Computed properties of Sn9Si (I-4)

Sn9Si was derived from Ge9Si (I-4; itself made from Ge by substitution) by replacing Ge by Sn.

How was it computed?
Structure relaxed by r2SCAN in our DFT code. Relaxed separately: PBEsol (our DFT code) and the machine-learned potential MACE-MPA-0.

Computing times, on virtual CPUs of a shared AMD EPYC server
Method | k-points | One run
r2SCAN (our DFT code) | 6×6×6 | 2.4 min on 1 CPU
PBEsol (our DFT code) | 6×6×6 | 78 s on 1 CPU
r2SCAN+SOC (our DFT code) | 6×6×6 | 1.9 min on 4 CPUs
HSE03 (our DFT code) | 6×6×6 | 93 s on 12 CPUs
HSE06 (our DFT code) | 6×6×6 | 94 s on 12 CPUs
MACE-MPA-0 | n/a | 1.2 s on 1 CPU
One run is the wall time to compute the 10-atom cell from scratch, at fixed geometry with those k-points, plus any analysis of its bands, orbitals and charges, which differs between methods.

The hardness isn't simulated, but is estimated as 0.151 times the shear modulus, by Teter's empirical rule. In tests on known covalent crystals, that was typically within 20% of the measured hardness, and at times 50% off. It leaves out the hardening of real samples by alloying, dopants and other defects. The density of states is a broadened average over interpolated bands, and can be 20% or more from the value at the Fermi level itself.

Where are the atoms?
Tetragonal, I-4 (No. 82), with a = 10.195 Å, c = 6.454 Å
Si 2b (0, 0, 1/2)
Sn 8g (0.1005, 0.7046, 0.000), 8g (0.4061, 0.3101, 0.232), 2c (0, 1/2, 1/4)

What is known of its stability?
At 0 K, r2SCAN finds no imaginary vibration at the zone centre. In r2SCAN it is unstable against its elements.

What does the calculation predict?
Property | Method and value
Formation energy (eV/atom) | r2SCAN gives 0.037, PBEsol gives 0.033, MACE-MPA-0 gives 0.041
Volume per atom (Å³) | r2SCAN gives 33.55, PBEsol gives 33.14, MACE-MPA-0 gives 33.68
Bulk modulus (GPa) | PBEsol gives 45, MACE-MPA-0 gives 38
Vickers hardness estimate (GPa) | PBEsol gives 3.7, MACE-MPA-0 gives 1.8
Density of states within 0.4 eV of E_F (states/eV per atom) | r2SCAN gives 0.04, PBEsol gives 0.07

It has no band gap in r2SCAN, and the states at the Fermi level are mainly Sn p and Sn s. It has none in HSE03 or HSE06 either. GAM in the program VASP disagrees on the volume per atom, giving 36.67 Å³.